Relaxed structures: AgBiTe2

The crystal structure of AgBiTe2 was changed from R3m to P4/mmm, R-3m or P-3m1. The composition was held, and the atoms and the lattice relaxed within each structure's symmetry.

AgBiTe2 (R3m), unstable to distortion according to a learned potential, relaxed in r2SCAN+rVV10 (VASP):
{"group": "R3m", "cell": {"a": 4.939, "c": 21.116}, "sites": [["Ag", "3a", 0, 0, 0.0166], ["Bi", "3a", 0, 0, 0.4962], ["Te", "3a", 0, 0, 0.3601], ["Te", "3a", 0, 0, 0.8771]]}

AgBiTe2 (R3m), unstable to distortion according to a learned potential, relaxed in PBE0 (VASP) (doubtful: it relaxed to a cell whose proportions differ from the given one's by over 8%):
{"group": "R3m", "cell": {"a": 5.047, "c": 20.492}, "sites": [["Ag", "3a", 0, 0, 0.0129], ["Bi", "3a", 0, 0, 0.5028], ["Te", "3a", 0, 0, 0.3646], ["Te", "3a", 0, 0, 0.8697]]}

AgBiTe2 (P4/mmm), unstable to distortion according to a learned potential, relaxed in PBEsol (GPAW):
{"group": "P4/mmm", "cell": {"a": 4.321, "c": 6.105}, "sites": [["Ag", "1a", 0, 0, 0], ["Bi", "1d", 0.5, 0.5, 0.5], ["Te", "1b", 0, 0, 0.5], ["Te", "1c", 0.5, 0.5, 0]]}

AgBiTe2 (P4/mmm), unstable to distortion according to a learned potential, relaxed in r2SCAN+rVV10 (VASP):
{"group": "P4/mmm", "cell": {"a": 4.37, "c": 6.166}, "sites": [["Ag", "1a", 0, 0, 0], ["Bi", "1d", 0.5, 0.5, 0.5], ["Te", "1b", 0, 0, 0.5], ["Te", "1c", 0.5, 0.5, 0]]}

AgBiTe2 (R-3m), started as R-3m, relaxed in r2SCAN+rVV10 (VASP):
{"group": "R-3m", "cell": {"a": 4.387, "c": 20.972}, "sites": [["Ag", "3a", 0, 0, 0], ["Bi", "3b", 0, 0, 0.5], ["Te", "6c", 0, 0, 0.2559]]}

AgBiTe2 (R-3m), started as P-3m1, relaxed in PBEsol (GPAW):
{"group": "R-3m", "cell": {"a": 4.357, "c": 20.438}, "sites": [["Ag", "3a", 0, 0, 0], ["Bi", "3b", 0, 0, 0.5], ["Te", "6c", 0, 0, 0.2585]]}

AgBiTe2 (R-3m), started as P-3m1, relaxed in PBE0 (VASP):
{"group": "R-3m", "cell": {"a": 4.376, "c": 21.25}, "sites": [["Ag", "3a", 0, 0, 0], ["Bi", "3b", 0, 0, 0.5], ["Te", "6c", 0, 0, 0.2539]]}
